Relaxed structures: La13Zn2

One point defect at a time was put into La13Zn2: Zn vacancy; La vacancy (site 1 of 7); La interstitial. The perfect cell has 30 atoms. Its lattice was held, and the atoms relaxed.

La13Zn2 (P-1), relaxed in r2SCAN:
{"group": "P-1", "cell": {"a": 6.663, "b": 8.811, "c": 9.658, "alpha": 68.46, "beta": 78.45, "gamma": 81.57}, "sites": [["La", "1a", 0, 0, 0], ["La", "2i", 0.0545, 0.425, 0.6976], ["La", "2i", 0.2015, 0.1715, 0.2418], ["La", "2i", 0.2418, 0.5948, 0.9549], ["La", "2i", 0.2746, 0.981, 0.6453], ["La", "2i", 0.4622, 0.7931, 0.166], ["La", "2i", 0.4678, 0.3636, 0.4191], ["Zn", "2i", 0.1141, 0.7891, 0.4539]]}

La13Zn2 (P-1), relaxed in PBEsol:
{"group": "P-1", "cell": {"a": 6.43, "b": 8.489, "c": 9.541, "alpha": 69.02, "beta": 77.61, "gamma": 81.66}, "sites": [["La", "1a", 0, 0, 0], ["La", "2i", 0.0503, 0.4236, 0.7006], ["La", "2i", 0.208, 0.1741, 0.2359], ["La", "2i", 0.2496, 0.5945, 0.9511], ["La", "2i", 0.2779, 0.9799, 0.6472], ["La", "2i", 0.4629, 0.3639, 0.4211], ["La", "2i", 0.4723, 0.7912, 0.1555], ["Zn", "2i", 0.1189, 0.791, 0.4527]]}

La13Zn2 (P-1), relaxed in r2SCAN+D4:
{"group": "P-1", "cell": {"a": 6.628, "b": 8.771, "c": 9.617, "alpha": 68.44, "beta": 78.42, "gamma": 81.57}, "sites": [["La", "1a", 0, 0, 0], ["La", "2i", 0.0543, 0.425, 0.6984], ["La", "2i", 0.2025, 0.1717, 0.2409], ["La", "2i", 0.2425, 0.5946, 0.9553], ["La", "2i", 0.275, 0.9804, 0.6458], ["La", "2i", 0.4634, 0.7932, 0.1646], ["La", "2i", 0.4669, 0.3634, 0.4196], ["Zn", "2i", 0.1141, 0.789, 0.4535]]}

A neutral Zn vacancy in La13Zn2 (P-1), 30-atom cell, relaxed in r2SCAN:
29
Lattice="-5.3873 8.7068 0.0427 0.7089 -5.4249 8.8599 7.9391 8.7305 -0.0427" pbc="T T T"
La -0.901 3.579 0.45
La 0.386 12.241 0.359
La -2.229 7.522 1.58
La 4.25 7.561 1.608
La 2.103 2.254 2.235
La 3.296 11.152 2.155
La 0.934 5.989 2.622
La 2.19 14.794 2.557
La -1.093 1.294 3.137
La 0.472 9.787 3.271
La 4.441 4.475 3.647
La -2.257 4.529 3.749
Zn 1.364 -0.373 4.05
Zn 0.645 3.668 4.913
Zn 1.797 12.308 4.928
La 5.378 7.466 5.024
La -1.186 7.372 5.284
La 4.32 10.584 5.625
La 3.153 1.913 5.65
La 2.259 6.276 5.9
La 0.887 -2.717 6.102
La -0.076 0.987 6.747
La 1.1 9.864 7.054
La -1.287 4.488 7.408
La 5.375 4.708 7.437
La 3.062 -0.465 8.513
La 4.537 8.348 8.465
La 1.999 3.388 8.552
La -4.661 3.364 8.767

A neutral Zn vacancy in La13Zn2 (P-1), 30-atom cell, relaxed in PBEsol:
29
Lattice="-5.2069 8.3953 -0.0275 0.7824 -5.2417 8.7757 7.6539 8.4063 0.0285" pbc="T T T"
La 0.267 11.876 0.415
La -0.992 3.549 0.493
La -2.066 7.153 1.365
La 4.275 7.235 1.487
La 2.079 2.189 2.106
La 3.225 10.653 2.099
La 1.06 5.898 2.65
La 2.203 14.202 2.579
La -1.019 1.258 3.087
La 0.38 9.473 3.184
La 4.27 4.286 3.69
La -2.142 4.374 3.689
Zn 1.447 -0.364 3.966
Zn 0.671 3.547 4.789
Zn 1.768 11.867 4.846
La 5.282 7.143 4.999
La -1.079 7.095 5.197
La 3.088 1.849 5.643
La 4.213 10.184 5.623
La 2.238 6.011 5.99
La 0.953 -2.626 6.124
La -0.044 0.931 6.653
La 1.11 9.458 6.909
La -1.147 4.351 7.335
La 5.262 4.51 7.457
La 4.329 8.004 8.335
La 2.98 -0.43 8.417
La 1.978 3.216 8.602
La 3.221 11.586 8.713

A neutral Zn vacancy in La13Zn2 (P-1), 30-atom cell, relaxed in r2SCAN+D4:
29
Lattice="-5.3585 8.6662 0.0424 0.7081 -5.3979 8.8187 7.8975 8.6903 -0.0378" pbc="T T T"
La -0.909 3.569 0.442
La 0.393 12.177 0.356
La -2.219 7.479 1.562
La 4.234 7.534 1.605
La 2.098 2.241 2.219
La 3.282 11.081 2.155
La 2.178 14.718 2.548
La 0.934 5.978 2.59
La -1.082 1.298 3.124
La 0.47 9.733 3.254
La 4.411 4.453 3.626
La -2.245 4.509 3.734
Zn 1.356 -0.377 4.031
Zn 0.654 3.667 4.889
Zn 1.783 12.251 4.912
La 5.357 7.432 5.003
La -1.176 7.334 5.266
La 3.145 1.904 5.626
La 4.301 10.531 5.612
La 2.255 6.273 5.862
La 0.883 -2.706 6.084
La -0.068 0.987 6.725
La 1.095 9.823 7.035
La -1.28 4.465 7.381
La 5.331 4.692 7.411
La 4.514 8.309 8.434
La 3.067 -0.467 8.484
La 1.988 3.377 8.512
La -4.645 3.352 8.729

A neutral La vacancy (site 1 of 7) in La13Zn2 (P-1), 30-atom cell, relaxed in r2SCAN:
{"group": "P-1", "cell": {"a": 10.239, "b": 10.413, "c": 11.801, "alpha": 69.96, "beta": 74.03, "gamma": 61.62}, "sites": [["La", "1f", 0.5, 0, 0.5], ["La", "2i", 0.026, 0.2878, 0.0902], ["La", "2i", 0.0885, 0.7932, 0.2919], ["La", "2i", 0.1539, 0.5896, 0.6177], ["La", "2i", 0.1567, 0.0457, 0.4194], ["La", "2i", 0.1729, 0.3597, 0.4527], ["La", "2i", 0.2502, 0.1327, 0.8072], ["La", "2i", 0.2823, 0.7995, 0.7032], ["La", "2i", 0.3034, 0.6756, 0.0398], ["La", "2i", 0.3394, 0.4107, 0.875], ["La", "2i", 0.3749, 0.2669, 0.1952], ["La", "2i", 0.3806, 0.9606, 0.1224], ["La", "2i", 0.4719, 0.6967, 0.4156], ["Zn", "2i", 0.0471, 0.558, 0.1802], ["Zn", "2i", 0.4035, 0.4936, 0.3154]]}

A neutral La vacancy (site 1 of 7) in La13Zn2 (P-1), 30-atom cell, relaxed in PBEsol:
{"group": "P-1", "cell": {"a": 9.879, "b": 10.252, "c": 11.369, "alpha": 71.06, "beta": 74.13, "gamma": 61.5}, "sites": [["La", "1f", 0.5, 0, 0.5], ["La", "2i", 0.0346, 0.2886, 0.0936], ["La", "2i", 0.0868, 0.7909, 0.2947], ["La", "2i", 0.1578, 0.0484, 0.3989], ["La", "2i", 0.1581, 0.5862, 0.6165], ["La", "2i", 0.1728, 0.3539, 0.4549], ["La", "2i", 0.2618, 0.1359, 0.8013], ["La", "2i", 0.269, 0.8147, 0.7004], ["La", "2i", 0.3042, 0.6737, 0.0359], ["La", "2i", 0.3345, 0.4204, 0.8752], ["La", "2i", 0.3773, 0.9433, 0.1142], ["La", "2i", 0.3886, 0.2518, 0.189], ["La", "2i", 0.4722, 0.6958, 0.4172], ["Zn", "2i", 0.0516, 0.5534, 0.1816], ["Zn", "2i", 0.4071, 0.4876, 0.3101]]}

A neutral La vacancy (site 1 of 7) in La13Zn2 (P-1), 30-atom cell, relaxed in r2SCAN+D4:
{"group": "P-1", "cell": {"a": 10.189, "b": 10.364, "c": 11.743, "alpha": 69.99, "beta": 73.99, "gamma": 61.62}, "sites": [["La", "1f", 0.5, 0, 0.5], ["La", "2i", 0.0259, 0.2864, 0.0906], ["La", "2i", 0.0872, 0.7962, 0.2899], ["La", "2i", 0.154, 0.5904, 0.6164], ["La", "2i", 0.1566, 0.0449, 0.4198], ["La", "2i", 0.1721, 0.3593, 0.4533], ["La", "2i", 0.2505, 0.1303, 0.8083], ["La", "2i", 0.2831, 0.799, 0.7035], ["La", "2i", 0.3032, 0.6764, 0.0387], ["La", "2i", 0.3386, 0.4104, 0.8749], ["La", "2i", 0.3743, 0.2668, 0.1948], ["La", "2i", 0.3808, 0.9608, 0.1228], ["La", "2i", 0.4724, 0.6966, 0.4158], ["Zn", "2i", 0.046, 0.5586, 0.1805], ["Zn", "2i", 0.402, 0.4952, 0.3148]]}

A neutral La interstitial in La13Zn2 (P-1), 30-atom cell, relaxed in r2SCAN:
31
Lattice="-5.3873 8.7068 0.0427 0.7089 -5.4249 8.8599 7.9391 8.7305 -0.0427" pbc="T T T"
La -5.288 8.723 0.156
La 1.04 8.326 0.255
La -1.209 3.676 0.454
La -0.116 12.747 0.486
La 4.458 7.522 1.287
La -2.315 7.317 1.504
La 2.115 2.171 2.118
La 3.566 11.172 2.366
La 1.004 5.77 2.61
La 2.221 14.791 2.72
La 0.229 10.166 3.104
La -1.132 1.288 3.202
La 4.421 4.588 3.742
Zn 2.646 8.391 3.775
La -2.145 4.588 3.89
Zn 1.42 -0.31 4.047
Zn 0.596 3.428 4.785
Zn 1.971 12.41 4.799
La -1.06 7.624 5.037
La 5.359 7.501 5.196
La 1.894 6.137 5.807
La 4.397 10.761 5.82
La 3.117 2.052 5.867
La 1.105 -2.696 6.186
La -0.111 0.897 6.707
La 1.298 9.761 6.652
La 5.862 4.512 7.296
La -1.011 4.54 7.5
La 2.867 -0.496 8.428
La 3.243 5.371 8.4
La 4.339 8.627 8.428

A neutral La interstitial in La13Zn2 (P-1), 30-atom cell, relaxed in PBEsol:
31
Lattice="-5.2069 8.3953 -0.0275 0.7824 -5.2417 8.7757 7.6539 8.4063 0.0285" pbc="T T T"
La -5.102 8.434 0.07
La 1.071 8.021 0.27
La -1.011 3.584 0.454
La -0.124 12.286 0.638
La 4.369 7.211 1.197
La -2.175 7.091 1.448
La 2.034 2.099 2.038
La 3.54 10.722 2.337
La 1.048 5.571 2.529
La 2.207 14.304 2.692
La -1.242 1.072 3.093
La 0.227 9.764 3.06
La -2.034 4.423 3.751
La 4.22 4.484 3.809
Zn 2.658 8.03 3.783
Zn 1.398 -0.169 4.097
Zn 0.545 3.14 4.623
Zn 1.878 11.918 4.677
La -0.972 7.379 4.901
La 5.212 7.211 5.28
La 1.673 5.799 5.795
La 4.31 10.406 5.818
La 3.106 2.064 5.868
La 1.118 -2.627 6.124
La 1.276 9.309 6.619
La -0.063 0.902 6.724
La 5.779 4.339 7.287
La -0.959 4.373 7.465
La 2.976 -0.554 8.21
La 3.199 5.276 8.267
La 4.28 8.307 8.39

A neutral La interstitial in La13Zn2 (P-1), 30-atom cell, relaxed in r2SCAN+D4:
31
Lattice="-5.3585 8.6662 0.0424 0.7081 -5.3979 8.8187 7.8975 8.6903 -0.0378" pbc="T T T"
La -5.257 8.69 0.156
La 1.04 8.282 0.262
La -1.185 3.668 0.45
La -0.122 12.692 0.509
La 4.45 7.485 1.262
La -2.299 7.286 1.486
La 2.102 2.154 2.1
La 3.563 11.12 2.364
La 1.006 5.736 2.588
La 2.209 14.725 2.71
La 0.227 10.123 3.094
La -1.146 1.27 3.182
La 4.385 4.576 3.737
Zn 2.636 8.342 3.752
La -2.132 4.573 3.871
Zn 1.413 -0.303 4.034
Zn 0.589 3.398 4.754
Zn 1.957 12.353 4.779
La -1.04 7.603 4.993
La 5.327 7.467 5.186
La 3.107 2.052 5.85
La 1.858 6.101 5.788
La 4.377 10.715 5.809
La 1.104 -2.683 6.161
La 1.292 9.707 6.634
La -0.113 0.895 6.683
La 5.837 4.498 7.269
La -1.006 4.523 7.477
La 2.873 -0.507 8.371
La 3.226 5.362 8.365
La 4.321 8.594 8.403
